Relaxed structures: HgBiO2

Hydrostatic pressure was applied to HgBiO2. The atoms and the lattice relaxed at each pressure.

HgBiO2 (P63/mmc), at 1.5 GPa, relaxed in PBE (VASP):
{"group": "P6_3/mmc", "cell": {"a": 3.628, "c": 13.909}, "sites": [["Bi", "2a", 0, 0, 0], ["Hg", "2c", "1/3", "2/3", 0.25], ["O", "4f", "1/3", "2/3", 0.0867]]}

HgBiO2 (P63/mmc), at 3 GPa, relaxed in PBE (VASP):
{"group": "P6_3/mmc", "cell": {"a": 3.592, "c": 13.901}, "sites": [["Bi", "2a", 0, 0, 0], ["Hg", "2c", "1/3", "2/3", 0.25], ["O", "4f", "1/3", "2/3", 0.0876]]}

HgBiO2 (P63/mmc), at 6 GPa, relaxed in PBE (VASP):
{"group": "P6_3/mmc", "cell": {"a": 3.525, "c": 13.902}, "sites": [["Bi", "2a", 0, 0, 0], ["Hg", "2c", "1/3", "2/3", 0.25], ["O", "4f", "1/3", "2/3", 0.0893]]}
